MgZnH3F (Cm)

This crystal was derived from MgZnF4 (P-421m; itself made from MgF2 by substitution) by replacing 75% of the F by H in an ordered pattern.

How was it computed?
Structure relaxed by PBE in the program VASP. Also run on that structure: the hybrid r2SCANh (VASP). Relaxed separately: the machine-learned potential PET-MAD-S 1.6.

Computing times, on virtual CPUs of a shared server
Method | k-points | One run
PBE (VASP) | 5×5×4 | 4.8 min on 1 CPU
r2SCANh (VASP) | 3×3×2 | 4.7 min on 2 CPUs
PET-MAD-S 1.6 | n/a | under 1 s on 1 CPU
One run is the wall time to compute the 12-atom cell from scratch, at fixed geometry with those k-points, plus any analysis of its bands, orbitals and charges, which differs between methods.

A machine-learned potential finds that this structure, once disturbed, distorts and gains at least 18 meV per atom. The r2SCANh k-mesh misses a band edge, which was reached by a step of 0.42 eV along the PBE bands.

What does the calculation predict?
Band gap (eV): PBE gives 1.84, r2SCANh gives 3.06
Formation energy (eV/atom): PBE gives −0.693, PET-MAD-S 1.6 gives −0.807
Volume per atom (Å³): PBE gives 10.19, PET-MAD-S 1.6 gives 9.89
Bulk modulus (GPa): PET-MAD-S 1.6 gives 65

In PBE the gap is indirect; the valence edge is mainly H s and Zn d.

What is known of its stability?
At 0 K, PET-MAD-S 1.6 finds no imaginary vibration in a supercell of 48 atoms.

Where are the atoms?
data_MgZnH3F
_symmetry_space_group_name_H-M 'Cm'
_symmetry_Int_Tables_number 8
_cell_length_a 6.686
_cell_length_b 6.208
_cell_length_c 5.902
_cell_angle_alpha 90
_cell_angle_beta 93.37
_cell_angle_gamma 90
loop_
_atom_site_label
_atom_site_fract_x
_atom_site_fract_y
_atom_site_fract_z
F1 0.2079 0 0.362
H1 0.4956 0.191 0.1375
H2 0.8044 0 0.3996
H3 0.1833 0 0.8629
H4 0.4995 0.2059 0.6052
F2 0.7799 0 0.8931
Mg1 0.9929 0 0.1319
Mg2 0.4873 0 0.8683
Zn1 0.5412 0 0.3696
Zn2 0.013 0 0.6273